Crystal record: KSbTe2 (R3m)

This crystal was built from NaSbTe2 (R3m) by replacing Na by K.

Method
r2SCAN: meta-GGA DFT (VASP), gave the structure
HSE06: hybrid DFT (VASP), at the r2SCAN geometry

Computing times, on virtual CPUs of a shared AMD EPYC server
Method | k-points | One run
r2SCAN (VASP) | 8×8×8 | 2.8 min on 1 CPU
OFR2 (VASP) | 8×8×8 | 1.9 min on 2 CPUs
Hartree-Fock (VASP) | 4×4×4 | 13 min on 2 CPUs
HSE06 (VASP) | 4×4×4 | 6.8 min on 2 CPUs
One run is the wall time to compute the 4-atom cell from scratch, at fixed geometry with those k-points, plus any analysis of its bands, orbitals and charges, which differs between methods.

Spin-orbit coupling is left out of the properties listed below, though the crystal holds Sb and Te. For the thermal conductivity, force constants were fitted to randomly displaced supercells, with k-meshes of their own, for the phonons' Boltzmann equation with three-phonon, four-phonon and isotope scattering. The crystal is perfect, ordered and at its 0 K volume, and conduction and scattering by electrons are left out. With r2SCAN or PBEsol, half of about 90 measured crystals came within a fifth and nine in ten within a factor of 2, not counting the softest and most anharmonic, for which no value is given. Heat that tunnels between modes is added, by Wigner's formula. Where no program gave Born charges under r2SCAN, PBEsol's were used, which in eleven tests changed a value by up to 4%. Where vibrations are sensitive to thermal motion, as here, PBEsol has typically come out a sixth too low.

Structure
The crystal is trigonal (R3m). Its primitive cell in extended XYZ format, in Å:
4
Lattice="2.232 3.8659 0 -2.232 3.8659 0 0 -2.5772 8.3574" pbc="T T T"
K 0 5.154 8.349
Sb 0 5.154 4.151
Te 0 2.577 2.426
Te 0 0 5.88

Properties
Property | r2SCAN | HSE06
Band gap (eV) | 0.84 | 1.04
Formation energy (eV/atom) | −0.607 | n/a
Volume per atom (Å³) | 36.06 | n/a
Mean lattice thermal conductivity at 300 K (W/(m K)) | 1.018 | n/a

In r2SCAN the gap is indirect; the valence edge is mainly Te p and Sb s; the conduction edge is mainly Sb p and Te s. Hartree-Fock typically makes a semiconductor's gap 5.9 eV too wide. Hartree-Fock in the program VASP disagrees on the band gap, giving 5.60 eV. All-electron PBEsol in the program FLEUR disagrees on the band gap, giving 0.57 eV.

Stability
At 0 K, r2SCAN finds no imaginary vibration at the zone centre.